Crystal record: GaScB2N4 (P3m1)

This crystal was built from GaAlB2N4 (P3m1; itself made from BN by substitution) by replacing Al by Sc.

VASP relaxed the cell in rev-vdW-DF2, with PBE PAW potentials (B, N, Sc_sv, Ga_d), a 520 eV cutoff, Gaussian smearing of 0.1 eV.

Computing times, on virtual CPUs of a shared server
Method | k-points | One run
rev-vdW-DF2 (VASP) | 16×16×4 | 3.6 min on 1 CPU
One run is the wall time to compute the 8-atom cell from scratch, at fixed geometry with those k-points, plus any analysis of its bands, orbitals and charges, which differs between methods.

A machine-learned potential finds that this structure, once disturbed, distorts and gains at least 657 meV per atom. The density of states is a broadened average over interpolated bands, and can be 20% or more from the value at the Fermi level itself.

The crystal is trigonal (P3m1). Its primitive cell in fractional coordinates:
a, b, c = 2.859, 2.859, 10.408 Å; α, β, γ = 90°, 90°, 120°
B 0.3333 0.6667 0.207
B 0 0 0.493
N 0.3333 0.6667 0.0581
N 0.6667 0.3333 0.2418
N 0.3333 0.6667 0.4917
N 0.6667 0.3333 0.8235
Sc 0.3333 0.6667 0.7145
Ga 0 0 0.9703

Property | rev-vdW-DF2
Formation energy (eV/atom) | −0.334
Volume per atom (Å³) | 9.21
Density of states at E_F (states/eV per atom) | 0.61

It has no band gap in rev-vdW-DF2, and the states at the Fermi level are mainly N p.